Computed properties of PbZnS2 (P-4m2)

This crystal was modelled from CdZnS2 (P-4m2; itself made from CdS by substitution) by replacing Cd by Pb.

VASP relaxed the cell in r2SCAN, with PBE PAW potentials (S, Zn, Pb_d), a 450 eV cutoff, Gaussian smearing of 0.02 eV. That geometry also served for G0W0@PBE (VASP). A copy was also relaxed with PBEsol (Quantum ESPRESSO).

Computing times, on virtual CPUs of a shared server
Method | k-points | One run
r2SCAN (VASP) | 7×7×5 | not given
r2SCAN (GPAW) | 7×7×5 | 2.2 min on 2 CPUs
PBEsol (Quantum ESPRESSO) | 7×7×5 | not given
SCAN (GPAW) | 7×7×5 | 1.9 min on 2 CPUs
HSE06 (VASP) | 4×4×3 | not given
G0W0@PBE (VASP) | 3×3×2 | not given
One run is the wall time to compute the 4-atom cell from scratch, at fixed geometry with those k-points, plus any analysis of its bands, orbitals and charges, which differs between methods.

A machine-learned potential finds that this structure, once disturbed, distorts and gains at least 63 meV per atom. The G0W0@PBE k-mesh misses a band edge, which was reached by a step of 0.51 eV along the r2SCAN bands. Spin-orbit coupling is left out of the properties listed below, though the crystal holds Pb. The formation energy's elemental references include the S8 molecule.

The crystal is tetragonal (P-4m2). Its primitive cell in POSCAR format:
PbZnS2
1.0
4.058 0 0
0 4.058 0
0 0 6.4177
S Zn Pb
2 1 1
Direct
0 0.5 0.8081
0.5 0 0.1919
0 0 0
0.5 0.5 0.5

Method | Band gap (eV) | Formation energy (eV/atom) | Volume per atom (Å³) | Harmonic-mean electron mass (m_e)
r2SCAN | 0.90 | −0.604 | 26.42 | 0.357
G0W0@PBE | 1.24 | n/a | n/a | n/a
PBEsol | 0.58 | −0.468 | 25.85 | 0.337

In r2SCAN the gap is indirect; the valence edge is mainly S p; the conduction edge is mainly Pb p and Zn s. Local-orbital BLYP in the program SIESTA disagrees on the volume per atom, giving 29.44 Å³. RPBE in the program GPAW disagrees on the volume per atom, giving 28.28 Å³.

At 0 K, PBEsol finds no imaginary vibration at the zone centre, though local-orbital BLYP in the program SIESTA finds it unstable against strain.